In2PSb (P-3m1)

The starting structure is that of InSb (Fm-3m), with 1/2 of the Sb replaced by P in one ordered arrangement.

Method
We optimised the atoms and lattice with plane-wave r2SCAN in our DFT code, keeping the symmetry. We then ran the hybrid HSE06 (our DFT code) on the result. For comparison we relaxed it with PBEsol (our DFT code) and the machine-learned potential PET-OMat-S.

Computing times, on virtual CPUs of a shared AMD EPYC server
Method | k-points | One run
r2SCAN (our DFT code) | 9×9×2 | 59 s on 1 CPU
r2SCAN (VASP) | 9×9×2 | not given
PBEsol (our DFT code) | 9×9×2 | 29 s on 1 CPU
TM (VASP) | 9×9×2 | not given
r2SCAN+D3(BJ) (our DFT code) | 9×9×2 | 44 s on 2 CPUs
HSE06 (our DFT code) | 9×9×2 | 52 s on 8 CPUs
HISS (our DFT code) | 9×9×2 | 45 s on 8 CPUs
PET-OMat-S | n/a | under 1 s on 1 CPU
One run is the wall time to compute the 12-atom cell from scratch, at fixed geometry with those k-points, plus any analysis of its bands, orbitals and charges, which differs between methods.

The formation energy's elemental references include orthorhombic P. HSE06 tends to make a metal's bands too wide and its moments too large, so a GGA is often nearer to measurement. The density of states is a broadened average over interpolated bands, and can be 20% or more from the value at the Fermi level itself.

Structure
The crystal is trigonal, P-3m1 (No. 164), with a = 4.003 Å, c = 21.084 Å. Its sites are P 2d (1/3, 2/3, 0.1513), 1a (0, 0, 0); In 2d (1/3, 2/3, 0.4071), 2c (0, 0, 0.2168), 2d (2/3, 1/3, 0.0719); Sb 2d (2/3, 1/3, 0.3178), 1b (0, 0, 1/2).

Properties
Property | r2SCAN | HSE06 | PBEsol | PET-OMat-S
Formation energy (eV/atom) | −0.065 | n/a | −0.008 | 0.024
Volume per atom (Å³) | 24.38 | n/a | 23.80 | 25.00
Bulk modulus (GPa) | n/a | n/a | 66 | 50
Density of states within 0.4 eV of E_F (states/eV per atom) | 0.39 | 0.34 | 0.43 | n/a
Highest phonon at Γ (cm⁻¹) | n/a | n/a | 223 | 203

It has no band gap in r2SCAN. It has none in HSE06 or HISS either.

Stability
At 0 K, PBEsol finds no imaginary vibration at the zone centre.